Relaxed structures: Mg2Cd3Se2Te3

In Mg2Cd3Se2Te3, one Te atom in 9 (site 2 of 3) was replaced by Br, Sb or Bi. All runs used one cell of 30 atoms, in which the atoms and the lattice relaxed.

Mg2Cd3Se2Te3 (Cm), relaxed in r2SCAN:
{"group": "Cm", "cell": {"a": 14.853, "b": 4.481, "c": 10.947, "beta": 119.91}, "sites": [["Cd", "2a", 0.0909, 0.5, 0.3939], ["Cd", "2a", 0.191, 0, 0.8018], ["Cd", "2a", 0.4972, 0.5, 0.9792], ["Mg", "2a", 0.3148, 0.5, 0.2268], ["Mg", "2a", 0.4083, 0, 0.6003], ["Se", "2a", 0.3987, 0, 0.3573], ["Se", "2a", 0.4908, 0.5, 0.731], ["Te", "2a", 0.1038, 0.5, 0.1447], ["Te", "2a", 0.2034, 0, 0.5526], ["Te", "2a", 0.3009, 0.5, 0.9626]]}

Mg2Cd3Se2Te3 (Cm), relaxed in PBEsol:
{"group": "Cm", "cell": {"a": 14.718, "b": 4.46, "c": 10.859, "beta": 119.84}, "sites": [["Cd", "2a", 0.0913, 0.5, 0.3939], ["Cd", "2a", 0.1911, 0, 0.8013], ["Cd", "2a", 0.4973, 0.5, 0.9803], ["Mg", "2a", 0.3149, 0.5, 0.2263], ["Mg", "2a", 0.4089, 0, 0.6015], ["Se", "2a", 0.3993, 0, 0.3572], ["Se", "2a", 0.4917, 0.5, 0.7331], ["Te", "2a", 0.1029, 0.5, 0.1442], ["Te", "2a", 0.2025, 0, 0.5517], ["Te", "2a", 0.3001, 0.5, 0.9605]]}

Mg2Cd3Se2Te3 (Cm), relaxed in r2SCAN+D3(BJ):
{"group": "Cm", "cell": {"a": 14.764, "b": 4.458, "c": 10.881, "beta": 119.98}, "sites": [["Cd", "2a", 0.0908, 0.5, 0.3935], ["Cd", "2a", 0.191, 0, 0.8021], ["Cd", "2a", 0.497, 0.5, 0.9786], ["Mg", "2a", 0.3151, 0.5, 0.2275], ["Mg", "2a", 0.4083, 0, 0.6004], ["Se", "2a", 0.3986, 0, 0.3573], ["Se", "2a", 0.4904, 0.5, 0.7302], ["Te", "2a", 0.104, 0.5, 0.1444], ["Te", "2a", 0.2036, 0, 0.5528], ["Te", "2a", 0.301, 0.5, 0.9632]]}

Br substituting for Te (site 2 of 3) in Mg2Cd3Se2Te3 (Cm), 1 in 9, relaxed in r2SCAN:
30
Lattice="-7.4519 -6.6832 0.0273 -7.4519 6.6832 0.0273 5.4545 0 -9.5805" pbc="T T T"
Te -1.232 -0.032 -8.161
Te -1.232 4.488 -8.161
Br -1.173 -4.455 -8.085
Mg -5.998 -2.216 -7.369
Mg 1.454 -0.012 -7.396
Mg -6.065 2.228 -7.396
Se -5.461 -4.455 -6.146
Se -5.49 0.024 -6.14
Se -5.49 4.431 -6.14
Cd -2.824 0.019 -5.815
Cd -2.824 4.436 -5.815
Cd -2.848 -4.455 -5.602
Te -1.946 -2.179 -4.257
Te -1.995 2.228 -4.273
Te -9.398 -0.048 -4.23
Mg -6.66 -4.455 -3.839
Mg -6.616 0.004 -3.803
Mg -6.616 4.452 -3.803
Se -6.073 -2.243 -2.579
Se 1.379 0.016 -2.606
Se -6.139 2.228 -2.528
Cd -3.483 -2.212 -1.872
Cd -3.543 2.228 -1.909
Cd -10.935 -0.016 -1.845
Te -10.203 -2.26 -0.29
Cd -7.388 -2.165 -0.275
Cd 0.064 -0.062 -0.302
Te -2.751 0.033 -0.317
Te -10.238 2.228 -0.287
Cd -7.388 2.228 -0.149

Br substituting for Te (site 2 of 3) in Mg2Cd3Se2Te3 (Cm), 1 in 9, relaxed in PBEsol:
30
Lattice="-7.3884 -6.6549 0.0211 -7.3884 6.6549 0.0211 5.4004 0 -9.4889" pbc="T T T"
Te -1.23 -0.023 -8.088
Te -1.23 4.459 -8.088
Br -1.214 -4.437 -8.042
Mg -5.94 -2.208 -7.306
Mg 1.448 -0.01 -7.327
Mg -6.039 2.218 -7.344
Se -5.388 -4.437 -6.091
Se -5.445 0.028 -6.088
Se -5.445 4.409 -6.088
Cd -2.809 0.022 -5.769
Cd -2.809 4.415 -5.769
Cd -2.802 -4.437 -5.549
Te -1.986 2.218 -4.253
Te -1.936 -2.162 -4.233
Te -9.325 -0.056 -4.212
Mg -6.603 -4.437 -3.8
Mg -6.558 -0.001 -3.754
Mg -6.558 4.437 -3.754
Se 1.368 0.021 -2.551
Se -6.021 -2.239 -2.53
Se -6.091 2.218 -2.487
Cd -3.448 -2.206 -1.866
Cd -3.512 2.218 -1.906
Cd -10.836 -0.012 -1.845
Te -10.119 -2.251 -0.32
Cd -7.336 -2.147 -0.257
Cd 0.053 -0.071 -0.278
Te -2.731 0.032 -0.342
Te -10.146 2.218 -0.314
Cd -7.333 2.218 -0.14

Br substituting for Te (site 2 of 3) in Mg2Cd3Se2Te3 (Cm), 1 in 9, relaxed in r2SCAN+D3(BJ):
30
Lattice="-7.4039 -6.6471 0.0256 -7.4039 6.6471 0.0256 5.4175 0 -9.5116" pbc="T T T"
Te -1.22 -0.037 -8.113
Te -1.22 4.469 -8.113
Br -1.176 -4.431 -8.018
Mg -5.959 -2.205 -7.313
Mg 1.445 -0.01 -7.338
Mg -6.032 2.216 -7.334
Se -5.422 -4.431 -6.104
Se -5.46 0.024 -6.096
Se -5.46 4.408 -6.096
Cd -2.808 0.017 -5.785
Cd -2.808 4.415 -5.785
Cd -2.823 -4.431 -5.565
Te -1.981 2.216 -4.251
Te -1.932 -2.165 -4.226
Te -9.336 -0.051 -4.2
Mg -6.618 -4.431 -3.816
Mg -6.574 0.003 -3.772
Mg -6.574 4.429 -3.772
Se -6.034 -2.234 -2.569
Se 1.37 0.019 -2.595
Se -6.107 2.216 -2.514
Cd -3.462 -2.197 -1.856
Cd -3.525 2.216 -1.9
Cd -10.866 -0.019 -1.83
Te -10.135 -2.252 -0.287
Cd -7.334 -2.178 -0.271
Te -2.732 0.036 -0.312
Cd 0.07 -0.038 -0.296
Te -10.179 2.216 -0.281
Cd -7.346 2.216 -0.147

Sb substituting for Te (site 2 of 3) in Mg2Cd3Se2Te3 (Cm), 1 in 9, relaxed in r2SCAN:
30
Lattice="-7.4688 -6.5665 -0.0239 -7.4688 6.5665 -0.0239 5.4011 0 -9.623" pbc="T T T"
Sb -1.235 -4.378 -8.165
Te -1.309 -0.072 -8.249
Te -1.309 4.449 -8.249
Mg -6.069 -2.183 -7.487
Mg 1.4 -0.006 -7.464
Mg -6.019 2.189 -7.457
Se -5.545 -4.378 -6.206
Se -5.47 -0.018 -6.18
Se -5.47 4.396 -6.18
Cd -2.863 -4.378 -5.962
Cd -2.819 -0.039 -5.844
Cd -2.819 4.417 -5.844
Te -2.015 -2.227 -4.287
Te -9.484 0.039 -4.311
Te -2.011 2.189 -4.321
Mg -6.689 -4.378 -3.895
Mg -6.691 0.004 -3.888
Mg -6.691 4.374 -3.888
Se -6.149 -2.19 -2.609
Se 1.32 0.001 -2.585
Se -6.145 2.189 -2.584
Cd -11.033 0.018 -1.96
Cd -3.564 -2.207 -1.936
Cd -3.555 2.189 -1.949
Te -10.252 -2.185 -0.39
Te -2.784 -0.004 -0.366
Te -10.204 2.189 -0.366
Cd -7.432 -6.42 -0.269
Cd -7.432 -2.336 -0.269
Cd -7.393 2.189 -0.224

Sb substituting for Te (site 2 of 3) in Mg2Cd3Se2Te3 (Cm), 1 in 9, relaxed in PBEsol:
30
Lattice="-7.4063 -6.5184 -0.0303 -7.4063 6.5184 -0.0303 5.3475 0 -9.5629" pbc="T T T"
Te -1.32 -0.075 -8.206
Te -1.32 4.421 -8.206
Sb -1.233 -4.346 -8.12
Mg -6.025 -2.166 -7.46
Mg 1.381 -0.007 -7.429
Mg -5.967 2.173 -7.422
Se -5.5 -4.346 -6.173
Se -5.414 -0.019 -6.146
Se -5.414 4.364 -6.146
Cd -2.851 -4.346 -5.935
Cd -2.79 -0.041 -5.814
Cd -2.79 4.387 -5.814
Te -2.011 -2.219 -4.273
Te -9.417 0.046 -4.303
Te -2.006 2.173 -4.305
Mg -6.637 -4.346 -3.866
Mg -6.639 0.006 -3.865
Mg -6.639 4.339 -3.865
Se -6.097 -2.171 -2.577
Se 1.309 -0.001 -2.546
Se -6.094 2.173 -2.548
Cd -10.938 0.019 -1.965
Cd -3.532 -2.191 -1.935
Cd -3.524 2.173 -1.95
Te -10.166 -2.168 -0.415
Te -2.759 -0.004 -0.385
Te -10.117 2.173 -0.389
Cd -7.377 -6.373 -0.267
Cd -7.377 -2.318 -0.267
Cd -7.335 2.173 -0.215

Sb substituting for Te (site 2 of 3) in Mg2Cd3Se2Te3 (Cm), 1 in 9, relaxed in r2SCAN+D3(BJ):
30
Lattice="-7.4231 -6.5205 -0.0246 -7.4231 6.5205 -0.0246 5.367 0 -9.571" pbc="T T T"
Te -1.3 -0.078 -8.209
Te -1.3 4.425 -8.209
Sb -1.221 -4.347 -8.12
Mg -6.034 -2.166 -7.447
Mg 1.389 -0.008 -7.423
Mg -5.978 2.174 -7.412
Se -5.519 -4.347 -6.174
Se -5.436 -0.018 -6.144
Se -5.436 4.365 -6.144
Cd -2.854 -4.347 -5.936
Cd -2.798 -0.042 -5.817
Cd -2.798 4.389 -5.817
Te -2.001 -2.217 -4.261
Te -9.425 0.043 -4.286
Te -1.996 2.174 -4.298
Mg -6.65 -4.347 -3.876
Mg -6.653 0.005 -3.869
Mg -6.653 4.342 -3.869
Se -6.112 -2.174 -2.6
Se 1.311 0 -2.575
Se -6.109 2.174 -2.572
Cd -3.544 -2.193 -1.924
Cd -10.967 0.02 -1.948
Cd -3.535 2.174 -1.941
Te -10.192 -2.169 -0.384
Te -2.769 -0.004 -0.359
Te -10.14 2.174 -0.356
Cd -7.389 -6.369 -0.276
Cd -7.389 -2.325 -0.276
Cd -7.343 2.174 -0.223

Bi substituting for Te (site 2 of 3) in Mg2Cd3Se2Te3 (Cm), 1 in 9, relaxed in r2SCAN:
30
Lattice="-7.4848 -6.571 -0.0231 -7.4848 6.571 -0.0231 5.4137 0 -9.6394" pbc="T T T"
Te -1.315 -0.098 -8.268
Te -1.315 4.479 -8.268
Bi -1.207 -4.381 -8.145
Mg -6.089 -2.179 -7.503
Mg 1.396 -0.012 -7.48
Mg -5.937 2.19 -7.453
Se -5.591 -4.381 -6.221
Se -5.463 -0.026 -6.182
Se -5.463 4.407 -6.182
Cd -2.922 -4.381 -5.919
Cd -2.807 -0.052 -5.848
Cd -2.807 4.433 -5.848
Te -2.016 -2.23 -4.278
Te -9.501 0.04 -4.301
Te -2.023 2.19 -4.334
Mg -6.721 -4.381 -3.906
Mg -6.704 0.011 -3.897
Mg -6.704 4.37 -3.897
Se -6.156 -2.192 -2.633
Se 1.329 0.001 -2.609
Se -6.162 2.19 -2.582
Cd -11.059 0.017 -1.953
Cd -3.572 2.19 -1.965
Cd -3.574 -2.208 -1.93
Te -10.293 -2.193 -0.393
Te -2.808 0.002 -0.37
Te -10.208 2.19 -0.37
Cd -7.475 -2.327 -0.319
Cd 0.009 0.137 -0.296
Cd -7.389 2.19 -0.203

Bi substituting for Te (site 2 of 3) in Mg2Cd3Se2Te3 (Cm), 1 in 9, relaxed in PBEsol:
30
Lattice="-7.4219 -6.5242 -0.0288 -7.4219 6.5242 -0.0288 5.3606 0 -9.5798" pbc="T T T"
Te -1.324 -0.106 -8.227
Te -1.324 4.456 -8.227
Bi -1.203 -4.349 -8.09
Mg -6.045 -2.16 -7.476
Mg 1.377 -0.015 -7.447
Mg -5.876 2.175 -7.419
Se -5.551 -4.349 -6.189
Se -5.406 -0.029 -6.147
Se -5.406 4.378 -6.147
Cd -2.917 -4.349 -5.887
Cd -2.777 -0.055 -5.819
Cd -2.777 4.405 -5.819
Te -2.012 -2.222 -4.263
Te -9.434 0.048 -4.291
Te -2.019 2.175 -4.319
Mg -6.671 -4.349 -3.874
Mg -6.652 0.015 -3.873
Mg -6.652 4.334 -3.873
Se -6.103 -2.173 -2.601
Se 1.319 -0.002 -2.572
Se -6.114 2.175 -2.544
Cd -10.963 0.015 -1.956
Cd -3.542 2.175 -1.967
Cd -3.541 -2.19 -1.927
Te -10.204 -2.18 -0.418
Te -2.782 0.005 -0.389
Te -10.121 2.175 -0.395
Cd -7.417 -6.381 -0.316
Cd -7.417 -2.318 -0.316
Cd -7.332 2.175 -0.189

Bi substituting for Te (site 2 of 3) in Mg2Cd3Se2Te3 (Cm), 1 in 9, relaxed in r2SCAN+D3(BJ):
30
Lattice="-7.4392 -6.5278 -0.023 -7.4392 6.5278 -0.023 5.3808 0 -9.5853" pbc="T T T"
Te -1.304 -0.106 -8.227
Te -1.304 4.458 -8.227
Bi -1.191 -4.352 -8.097
Mg -6.055 -2.161 -7.46
Mg 1.384 -0.014 -7.437
Mg -5.894 2.176 -7.404
Se -5.565 -4.352 -6.188
Se -5.429 -0.028 -6.143
Se -5.429 4.379 -6.143
Cd -2.913 -4.352 -5.892
Cd -2.785 -0.055 -5.82
Cd -2.785 4.407 -5.82
Te -2.002 -2.22 -4.25
Te -9.441 0.044 -4.273
Te -2.007 2.176 -4.31
Mg -6.681 -4.352 -3.884
Mg -6.665 0.012 -3.875
Mg -6.665 4.34 -3.875
Se -6.119 -2.176 -2.622
Se 1.321 0 -2.599
Se -6.128 2.176 -2.57
Cd -3.552 2.176 -1.958
Cd -3.555 -2.195 -1.915
Cd -10.994 0.019 -1.938
Te -10.233 -2.18 -0.385
Te -2.794 0.004 -0.362
Te -10.144 2.176 -0.359
Cd -7.433 -6.383 -0.323
Cd -7.433 -2.321 -0.323
Cd -7.338 2.176 -0.199
